Relaxed structures: YBiO3

In YBiO3, every Bi atom was replaced by Sc, As or Sb. Each began in the structure of YBiO3, and the atoms and the lattice relaxed within its symmetry.

YBiO3 (R3c), relaxed in r2SCAN (our DFT code):
{"group": "R3c", "cell": {"a": 6.054, "c": 15.023}, "sites": [["Bi", "6a", 0, 0, 0.2102], ["O", "18b", 0.0426, 0.4223, 0.7768], ["Y", "6a", 0, 0, 0.4983]]}

YBiO3 (R3c), relaxed in LAK (VASP):
{"group": "R3c", "cell": {"a": 6.111, "c": 15.349}, "sites": [["Bi", "6a", 0, 0, 0.2089], ["O", "18b", 0.0405, 0.4252, 0.7769], ["Y", "6a", 0, 0, 0.4992]]}

YBiO3 (R3c), relaxed in SCAN+rVV10 (VASP):
{"group": "R3c", "cell": {"a": 6.0, "c": 14.877}, "sites": [["Bi", "6a", 0, 0, 0.2146], ["O", "18b", 0.0366, 0.2918, 0.1087], ["Y", "6a", 0, 0, 0.4982]]}

YBiO3 (R3c), relaxed in CAM-B3LYP (VASP):
{"group": "R3c", "cell": {"a": 6.116, "c": 15.514}, "sites": [["Bi", "6a", 0, 0, 0.2029], ["O", "18b", 0.0406, 0.4435, 0.7785], ["Y", "6a", 0, 0, 0.0004]]}

YBiO3 (R3c), relaxed in LDA (CP2K):
{"group": "R3c", "cell": {"a": 5.938, "c": 14.754}, "sites": [["Bi", "6a", 0, 0, 0.2834], ["O", "18b", 0.0766, 0.3722, 0.5589], ["Y", "6a", 0, 0, 0.0011]]}

YScO3 (R3c), relaxed in LAK (VASP):
{"group": "R3c", "cell": {"a": 5.608, "c": 14.575}, "sites": [["O", "18b", 0.0225, 0.3909, 0.5556], ["Sc", "6a", 0, 0, 0.2882], ["Y", "6a", 0, 0, 0.0062]]}

YScO3 (R3c), relaxed in SCAN+rVV10 (VASP):
{"group": "R3c", "cell": {"a": 5.556, "c": 14.332}, "sites": [["O", "18b", 0.059, 0.3561, 0.778], ["Sc", "6a", 0, 0, 0.212], ["Y", "6a", 0, 0, 0.4929]]}

YScO3 (R3c), relaxed in HSE06 (VASP):
{"group": "R3c", "cell": {"a": 5.554, "c": 14.426}, "sites": [["O", "18b", 0.0233, 0.391, 0.5558], ["Sc", "6a", 0, 0, 0.288], ["Y", "6a", 0, 0, 0.0056]]}

YScO3 (R3c), relaxed in CAM-B3LYP (VASP):
{"group": "R3c", "cell": {"a": 5.562, "c": 14.499}, "sites": [["O", "18b", 0.0574, 0.356, 0.7773], ["Sc", "6a", 0, 0, 0.2119], ["Y", "6a", 0, 0, 0.495]]}

YAsO3 (R3m), relaxed in LAK (VASP):
{"group": "R3m", "cell": {"a": 6.127, "c": 8.158}, "sites": [["As", "3a", 0, 0, 0.638], ["O", "9b", 0.0514, 0.5257, 0.4296], ["Y", "3a", 0, 0, 0.9953]]}

YAsO3 (R3m), relaxed in SCAN+rVV10 (VASP):
{"group": "R3m", "cell": {"a": 6.086, "c": 8.001}, "sites": [["As", "3a", 0, 0, 0.6358], ["O", "9b", 0.0512, 0.5256, 0.4301], ["Y", "3a", 0, 0, 0.9961]]}

YAsO3 (R3m), relaxed in CAM-B3LYP (VASP):
{"group": "R3m", "cell": {"a": 6.077, "c": 8.228}, "sites": [["As", "3a", 0, 0, 0.6413], ["O", "9b", 0.0507, 0.5253, 0.4295], ["Y", "3a", 0, 0, 0.9925]]}

YSbO3 (R3m), relaxed in SCAN+rVV10 (VASP):
{"group": "R3m", "cell": {"a": 6.205, "c": 7.842}, "sites": [["O", "9b", 0.044, 0.522, 0.4366], ["Sb", "3a", 0, 0, 0.6122], ["Y", "3a", 0, 0, 0.0001]]}

YSbO3 (R3m), relaxed in CAM-B3LYP (VASP):
{"group": "R3m", "cell": {"a": 6.213, "c": 8.065}, "sites": [["O", "9b", 0.0424, 0.5212, 0.4357], ["Sb", "3a", 0, 0, 0.6187], ["Y", "3a", 0, 0, 0.9964]]}
